Relaxed structures: TaNbP2

The amount of S in TaNbP2 was varied, by putting it in place of one P atom (next to 4 Nb and 2 Ta) in cells of 32 and 16 atoms. In each cell the atoms and the lattice relaxed.

TaNbP2 (Pc), relaxed in SOGGA (VASP):
{"group": "Pc", "cell": {"a": 4.677, "b": 9.353, "c": 6.082, "beta": 112.61}, "sites": [["Nb", "2a", 0.5015, 0.0626, 0.5005], ["Nb", "2a", 0.9984, 0.1878, 0.0002], ["P", "2a", 0.4168, 0.1871, 0.8355], ["P", "2a", 0.4183, 0.312, 0.3345], ["P", "2a", 0.9159, 0.4372, 0.8338], ["P", "2a", 0.9192, 0.0623, 0.3364], ["Ta", "2a", 0.0014, 0.3128, 0.4994], ["Ta", "2a", 0.4981, 0.4377, 0.9987]]}

S substituting for P (next to 4 Nb and 2 Ta) in TaNbP2 (Pc), 6.25% S, relaxed in r2SCAN (our DFT code):
32
Lattice="2.355 0.0008 -5.7094 7.0615 0.0034 5.708 -4.7125 -9.4189 0.0002" pbc="T T T"
P -1.176 -6.47 -3.802
P 1.172 -4.12 -3.809
P 3.527 -1.764 -3.8
Nb -1.174 -8.827 -2.851
Ta 1.183 -6.469 -2.858
Ta 3.526 -4.12 -2.861
Nb 1.168 -1.77 -2.851
P -0.002 -5.293 -0.953
P 4.705 -5.293 -0.957
S -2.367 -7.642 -0.944
P 2.344 -7.648 -0.944
P 2.359 -2.944 -0.946
P 4.708 -0.59 -0.936
Nb -0.009 -7.647 0.003
Nb 4.694 -7.645 0.001
Ta -2.36 -5.292 -0.002
Ta 2.349 -5.297 -0.003
Ta 0.008 -2.948 0.002
Ta 4.717 -2.947 0.001
Nb 2.358 -0.591 0.009
Nb 7.065 -0.586 0.007
P -1.179 -8.827 1.922
P 3.532 -8.822 1.913
P 1.182 -6.474 1.906
P 3.526 -4.123 1.899
P 5.877 -1.765 1.91
Ta 3.533 -6.467 2.85
Ta 5.88 -4.119 2.849
Nb 1.178 -8.827 2.86
Nb 3.519 -1.769 2.858
P 4.714 -2.944 4.763
P 7.06 -0.592 4.772

S substituting for P (next to 4 Nb and 2 Ta) in TaNbP2 (Pc), 6.25% S, relaxed in PBEsol (our DFT code):
32
Lattice="2.3433 0.001 -5.6437 7.0223 0.0043 5.6405 -4.6881 -9.3681 0.001" pbc="T T T"
P -1.171 -6.436 -3.755
P 1.165 -4.095 -3.762
P 3.508 -1.748 -3.753
Nb -1.171 -8.775 -2.817
Ta 1.177 -6.435 -2.828
Ta 3.507 -4.096 -2.831
Nb 1.163 -1.758 -2.821
S -2.353 -7.606 -0.929
P 2.332 -7.61 -0.929
P 0 -5.265 -0.939
P 4.678 -5.266 -0.943
P 2.346 -2.923 -0.932
P 4.683 -0.585 -0.924
Nb -0.015 -7.607 -0.001
Nb 4.675 -7.605 -0.005
Ta -2.347 -5.271 -0.007
Ta 2.337 -5.268 -0.005
Ta 0.008 -2.931 -0.001
Ta 4.691 -2.93 -0.001
Nb 2.344 -0.581 0.004
Nb 7.026 -0.583 0.002
P -1.174 -8.782 1.904
P 3.511 -8.777 1.889
P 1.173 -6.441 1.885
P 3.505 -4.098 1.882
P 5.845 -1.751 1.891
Nb 1.17 -8.778 2.824
Ta 3.516 -6.437 2.816
Ta 5.847 -4.095 2.813
Nb 3.501 -1.758 2.821
P 4.685 -2.926 4.71
P 7.019 -0.587 4.716

S substituting for P (next to 4 Nb and 2 Ta) in TaNbP2 (Pc), 6.25% S, relaxed in SOGGA (VASP):
32
Lattice="2.3378 0.0011 -5.615 7.0052 0.0046 5.6116 -4.6772 -9.3456 0.0012" pbc="T T T"
P -1.169 -6.423 -3.736
P 1.161 -4.084 -3.741
P 3.5 -1.741 -3.732
Nb -1.169 -8.753 -2.803
Ta 1.173 -6.419 -2.815
Ta 3.498 -4.085 -2.818
Nb 1.161 -1.753 -2.808
S -2.347 -7.591 -0.923
P 2.327 -7.594 -0.923
P -0.001 -5.254 -0.932
P 4.665 -5.255 -0.936
P 2.339 -2.913 -0.927
P 4.673 -0.582 -0.919
Nb -0.016 -7.59 -0.002
Nb 4.665 -7.587 -0.007
Ta -2.342 -5.26 -0.008
Ta 2.331 -5.255 -0.006
Ta 0.007 -2.923 -0.002
Ta 4.679 -2.922 -0.002
Nb 2.339 -0.577 0.002
Nb 7.009 -0.582 0
P -1.171 -8.763 1.896
P 3.502 -8.758 1.879
P 1.17 -6.428 1.876
P 3.496 -4.086 1.875
P 5.831 -1.744 1.883
Nb 1.168 -8.756 2.808
Ta 3.508 -6.422 2.802
Ta 5.833 -4.085 2.798
Nb 3.492 -1.753 2.806
P 4.673 -2.917 4.686
P 7.002 -0.584 4.692

S substituting for P (next to 4 Nb and 2 Ta) in TaNbP2 (Pc), 12.5% S, relaxed in r2SCAN (our DFT code):
16
Lattice="-4.7051 -0.005 -0.0005 -2.3531 -0.0024 -5.707 -0.01 -9.4095 0.0001" pbc="T T T"
Nb -2.369 -7.644 -5.705
Ta -7.053 -2.952 -5.703
Nb -4.706 -0.594 -5.699
P -3.533 -8.823 -3.791
P -5.882 -6.474 -3.801
P -3.537 -4.126 -3.807
P -5.889 -1.772 -3.799
Ta -3.531 -6.469 -2.857
Ta -1.183 -4.121 -2.857
Nb -5.884 -8.826 -2.849
Nb -3.542 -1.773 -2.849
P -4.708 -5.293 -0.955
S -2.369 -7.637 -0.942
P -2.348 -2.946 -0.944
P -4.708 -0.599 -0.938
Ta -2.36 -5.293 -0.001

S substituting for P (next to 4 Nb and 2 Ta) in TaNbP2 (Pc), 12.5% S, relaxed in PBEsol (our DFT code):
16
Lattice="-4.6791 -0.0071 -0.0001 -2.3397 -0.0038 -5.6417 -0.0141 -9.3563 -0.0005" pbc="T T T"
Ta -7.015 -2.938 -5.64
Nb -4.681 -0.587 -5.638
P -5.852 -6.442 -3.757
P -3.519 -4.103 -3.76
P -5.856 -1.76 -3.752
P -3.518 -8.78 -3.747
Nb -1.181 -8.768 -2.816
Ta -3.511 -6.44 -2.823
Ta -1.178 -4.097 -2.827
Nb -3.523 -1.763 -2.819
S -2.358 -7.6 -0.929
P -4.683 -5.265 -0.94
P -2.338 -2.926 -0.931
P -4.684 -0.598 -0.926
Nb -0.018 -7.6 -0.004
Ta -2.348 -5.27 -0.005

S substituting for P (next to 4 Nb and 2 Ta) in TaNbP2 (Pc), 12.5% S, relaxed in SOGGA (VASP):
16
Lattice="-4.6677 -0.0074 -0.0001 -2.334 -0.004 -5.6131 -0.0149 -9.3334 -0.0005" pbc="T T T"
Ta -6.999 -2.931 -5.612
Nb -4.67 -0.584 -5.611
P -3.51 -8.761 -3.728
P -5.839 -6.429 -3.738
P -3.511 -4.092 -3.739
P -5.842 -1.753 -3.731
Nb -1.179 -8.746 -2.802
Ta -3.503 -6.425 -2.809
Ta -1.176 -4.087 -2.813
Nb -3.514 -1.759 -2.806
S -2.352 -7.585 -0.923
P -4.672 -5.254 -0.934
P -2.333 -2.917 -0.925
P -4.673 -0.596 -0.921
Nb -0.018 -7.582 -0.006
Ta -2.342 -5.258 -0.006
